Computed properties of MgCuO2 (I4mm)

MgCuO2 was built from MgSnO2 (Cmc21; itself made from SnO by substitution) by replacing Sn by Cu.

Method
The geometry is from rev-vdW-DF2 (VASP, 520 eV cutoff) under symmetry constraints. Values from LDA (GPAW) follow a separate relaxation.

Computing times, on virtual CPUs of a shared AMD EPYC server
Method | k-points | One run
rev-vdW-DF2 (VASP) | 9×9×9 | not given
LDA (GPAW) | 9×9×9 | 91 s on 2 CPUs
r2SCAN+D3(BJ) (VASP) | 9×9×9 | not given
HSE06+D3(BJ) (VASP) | 8×8×8 | not given
RPA@r2SCAN (VASP) | n/a | not given
PBEsol+DMFT (w2dynamics) | 14×14×14 | not given
One run is the wall time to compute the 4-atom cell from scratch, at fixed geometry with those k-points, plus any analysis of its bands, orbitals and charges, which differs between methods. HSE06+D3(BJ) (VASP) takes its exact exchange from every second k-point along each axis. The RPA's time for a cell covers about twenty starts of its program, on the primitive cell and several k-meshes, which count as one run. DMFT's k-points and times are for primitive cells, which can have fewer atoms, and one run covers its bands and all the iterations of its loop.

The cell's proportions changed by 35% as it relaxed. A machine-learned potential finds that this structure, once disturbed, distorts and gains at least 296 meV per atom. The Fermi velocity is from interpolated bands, which at times puts it 10 to 20% too low. The density of states is a broadened average over interpolated bands, and can be 20% or more from the value at the Fermi level itself.

Properties
Property | Method and value
Formation energy (eV/atom) | rev-vdW-DF2 gives −1.555
Volume per atom (Å³) | rev-vdW-DF2 gives 13.42, LDA gives 12.63
Density of states at E_F (states/eV per atom) | rev-vdW-DF2 gives 0.19, LDA gives 0.18
Highest phonon at Γ (cm⁻¹) | rev-vdW-DF2 gives 674
Mean Fermi velocity (10⁵ m/s) | rev-vdW-DF2 gives 6.2, LDA gives 6.4

It has no band gap in rev-vdW-DF2, and the states at the Fermi level are mainly Cu d and O p. Dynamical mean-field theory (PBEsol+DMFT in w2dynamics; U = 9.4 eV and J = 0.98 eV on Cu d; a static U of 8 eV on O p) describes the paramagnet at 600 K. Such results depend on U and J, and a gap is typically 0.6 eV off. The paramagnet is an insulator, whose states are 66% Cu d just below the gap and 79% just above. It has a gap of about 1.3 eV and unscreened d moments of up to 0.8 μB.

Stability
At 0 K, rev-vdW-DF2 finds almost no stiffness against one strain. r2SCAN+D3(BJ) in the program VASP and the hybrid HSE06+D3(BJ) in the program VASP relax the crystal into a higher symmetry, or very nearly so. The RPA's numerical error is about 5 meV per atom in a crystal with a clear gap and 15 in one without, or at times three times that, so it doesn't resolve smaller differences. In RPA@r2SCAN (VASP), at the rev-vdW-DF2 geometry and so with some strain energy, this crystal's formation energy from the elements is −1.545 eV/atom.

Structure
The crystal is tetragonal (I4mm). Its primitive cell in POSCAR format:
MgCuO2
1.0
-2.7644 -2.7644 0
-2.7644 2.7644 0
0 -2.7644 -3.5112
O Mg Cu
2 1 1
Direct
0.9986 0.5014 0.5027
0.4986 0.0014 0.5027
0.021 0.979 0.4579
0.4817 0.5183 0.5366